Relaxed structures: Sn2Pt2S7Se

Sheets with different numbers of (100) layers were taken from layered Sn2Pt2S7Se, stacked as in the bulk. Indices refer to the conventional cell of the ordered crystal (Cm). Each sheet stands free in vacuum, and its atoms and in-plane lattice relaxed.

Sn2Pt2S7Se (Cm), relaxed in r2SCAN+D3(BJ) (VASP):
{"group": "Cm", "cell": {"a": 13.171, "b": 3.617, "c": 12.467, "beta": 118.76}, "sites": [["Pt", "2a", 0.496, 0.5, 0.4984], ["Pt", "2a", 0.4999, 0, 0.75], ["S", "2a", 0.1022, 0, 0.7167], ["S", "2a", 0.1103, 0.5, 0.4858], ["S", "2a", 0.1247, 0.5, 0.9674], ["S", "2a", 0.1319, 0, 0.2348], ["S", "2a", 0.3768, 0, 0.0194], ["S", "2a", 0.3806, 0.5, 0.281], ["S", "2a", 0.3906, 0.5, 0.7693], ["Se", "2a", 0.3786, 0, 0.5235], ["Sn", "2a", 0.0012, 0.5, 0.2512], ["Sn", "2a", 0.0071, 0, 0.0025]]}

Sn2Pt2S7Se (Cm), relaxed in PBE+D3(BJ) (VASP):
{"group": "Cm", "cell": {"a": 12.824, "b": 3.631, "c": 12.528, "beta": 120.04}, "sites": [["Pt", "2a", 0.0052, 0, 0.5024], ["Pt", "2a", 0.4993, 0, 0.2493], ["S", "2a", 0.1125, 0, 0.2327], ["S", "2a", 0.1253, 0, 0.7223], ["S", "2a", 0.1286, 0.5, 0.9847], ["S", "2a", 0.3616, 0.5, 0.7606], ["S", "2a", 0.3687, 0, 0.0292], ["S", "2a", 0.3866, 0, 0.512], ["S", "2a", 0.3943, 0.5, 0.2816], ["Se", "2a", 0.1271, 0.5, 0.479], ["Sn", "2a", 0.4912, 0.5, 0.9965], ["Sn", "2a", 0.4997, 0, 0.7496]]}

A sheet of Sn2Pt2S7Se (Cm), 1 layer, relaxed in r2SCAN+D3(BJ) (VASP):
12
Lattice="3.6149 0 0 0 12.4376 0 0 0 15.9634" pbc="T T F"
S 1.807 1.041 6.502
Se 1.807 7.257 6.516
S 0 4.252 6.558
S 0 10.257 6.64
Pt 0 6.224 7.888
Pt 1.807 9.326 7.903
Sn 1.807 3.122 7.971
Sn 0 12.427 8.003
S 0 8.279 9.094
S 1.807 5.361 9.22
S 1.807 11.226 9.357
S 0 2.073 9.477

A sheet of Sn2Pt2S7Se (Cm), 1 layer, relaxed in PBE+D3(BJ) (VASP):
12
Lattice="3.6246 0 0 0 12.4692 0 0 0 15.9634" pbc="T T F"
S 1.812 1.044 6.486
S 0 4.27 6.549
Se 1.812 7.276 6.507
S 0 10.278 6.64
Pt 0 6.237 7.886
Pt 1.812 9.352 7.903
Sn 1.812 3.127 7.971
Sn 0 12.462 8.008
S 0 8.3 9.091
S 1.812 5.383 9.219
S 1.812 11.243 9.368
S 0 2.077 9.499

A sheet of Sn2Pt2S7Se (Cm), 2 layers, relaxed in r2SCAN+D3(BJ) (VASP):
24
Lattice="3.6164 0 0 0 12.4455 0 0 0 21.5139" pbc="T T F"
S 1.808 0.983 6.331
S 0 4.228 6.403
Se 1.808 7.214 6.414
S 0 10.189 6.524
Sn 1.808 3.071 7.791
Pt 0 6.174 7.777
Pt 1.808 9.277 7.803
Sn 0 12.382 7.844
S 0 8.228 8.999
S 1.808 5.284 9.088
S 1.808 11.21 9.215
S 0 2.031 9.294
Se 0 4.135 12.173
S 0 10.34 12.226
S 1.808 1.087 12.258
S 1.808 7.155 12.32
Pt 1.808 3.093 13.543
Pt 0 6.201 13.567
Sn 1.808 9.296 13.722
Sn 0 12.428 13.684
S 1.808 5.147 14.747
S 0 2.245 14.887
S 0 8.078 15.057
S 1.808 11.384 15.196

A sheet of Sn2Pt2S7Se (Cm), 2 layers, relaxed in PBE+D3(BJ) (VASP):
24
Lattice="3.629 0 0 0 12.4955 0 0 0 21.5139" pbc="T T F"
S 1.814 0.995 6.436
S 0 4.276 6.541
Se 1.814 7.245 6.583
S 0 10.209 6.682
Sn 1.814 3.084 7.918
Pt 0 6.198 7.95
Pt 1.814 9.318 7.972
Sn 0 12.439 7.968
S 1.814 5.297 9.245
S 0 8.264 9.168
S 0 2.041 9.43
S 1.814 11.269 9.356
Se 0 4.155 11.992
S 1.814 1.071 12.116
S 0 10.373 12.099
S 1.814 7.203 12.17
Pt 1.814 3.1 13.365
Pt 0 6.231 13.395
Sn 1.814 9.331 13.611
Sn 0 12.468 13.559
S 1.814 5.163 14.561
S 0 2.275 14.721
S 0 8.076 14.931
S 1.814 11.426 15.097
